Trigonal NaHgNiF6 from first principles

The starting structure is that of LiCdVF6 (P-31c), with V replaced by Ni, Cd replaced by Hg, and Li replaced by Na.

VASP relaxed the atoms and the lattice in PBE+U, with PBE PAW potentials (F, Na_pv, Ni_pv, Hg), a 520 eV cutoff, Gaussian smearing of 0.05 eV, U = 6.2 eV on Ni d and 5×5×3 k-points along the computed cell's own vectors. r2SCAN was run once at that geometry, with no U, from the same starting spins. The spins are collinear and spin–orbit coupling is left out, so no moment has an orbital part. An atom's moment is the part within a sphere round it, so the atoms' moments needn't add up to the cell's. In a test, such moments on V to Ni lay typically 0.2 to 0.4 μB from measured ordered moments. In a test, a search of spin orders like the one below ended with antiparallel spins for three in four known antiferromagnets, and with parallel ones for seven in eight ferromagnets.

Computing times, on virtual CPUs of a shared Intel Xeon server
Method | k-points | Work | Runs | Total CPU time
PBE+U (VASP) | 5×5×3 | 1 cell of 18 atoms, relaxed | 11 | 3.9 h
r2SCAN (VASP) | 5×5×3 | 1 cell of 18 atoms, fixed geometry | 1 | 91 min
A total includes any relaxation, mostly from another method's geometry, and further runs for band edges, spin states, other properties or references, whose cells and meshes can differ.

The PBE+U formation energy is against the pure elements, each relaxed by the same method but with no U on Ni. It includes the fitted corrections of Wang et al. (2021) that the Materials Project uses: −0.462 eV for each F and −2.541 eV for each Ni. In a test on known compounds, such values lay typically 0.05 eV per atom from measured enthalpies, and over 0.18 in one case of ten. It doesn't show whether the crystal is stable against other compounds.

Property | Method and value
Net spin moment of the 18-atom cell | PBE+U gives 0.00 μB, r2SCAN gives 0.00 μB
Formation energy | PBE+U gives −2.104 eV/atom
Volume | PBE+U gives 13.95 Å³ per atom

In PBE+U the state given has antiparallel spins that cancel, and a gap at the computed k-points. Its spins started with sizes of 3 μB on Ni. The crystal was first relaxed from a start with parallel spins, and one other pattern of signs was then tried at that geometry. That lay 5 meV per atom of Ni below the first state, so it was relaxed in its turn and is the one given. The first had parallel spins, with a net moment of 6.00 μB for this cell. So small a difference leaves the true order open. The same was done from low starting moments on Ni, which ended 13 meV per atom higher, with up to 1.6 μB on Ni. The relaxation kept the symmetry of the atoms and their starting spins. Any distortions of under 0.02 Å were then averaged out.

The crystal is trigonal (P-31c). Its 18-atom cell in extended XYZ format, in Å:
18
Lattice="5.5629 0 0 -2.7815 4.8176 0 0 0 9.3683" pbc="T T T"
F 3.591 0.234 5.951
F -0.81 4.584 3.418
F 3.565 2.993 5.951
F 1.998 2.993 8.102
F -0.783 1.824 3.418
F 0.783 1.824 1.267
F 1.188 1.59 5.951
F 4.374 1.59 8.102
F 1.593 3.227 3.418
F -1.593 3.227 1.267
F 1.972 0.234 8.102
F 0.81 4.584 1.267
Na 0 3.212 7.026
Na 2.781 1.606 2.342
Ni 2.781 1.606 7.026
Ni 0 3.212 2.342
Hg 0 0 4.684
Hg 0 0 0

Spin moments in μB, in the same order of atoms:
PBE+U: 0.10 −0.10 0.10 0.10 −0.10 −0.10 0.10 0.10 −0.10 −0.10 0.10 −0.10 0.00 0.00 2.31 −2.31 0.00 0.00
r2SCAN: 0.11 −0.11 0.11 0.11 −0.11 −0.11 0.11 0.11 −0.11 −0.11 0.11 −0.11 0.00 0.00 2.19 −2.19 0.00 0.00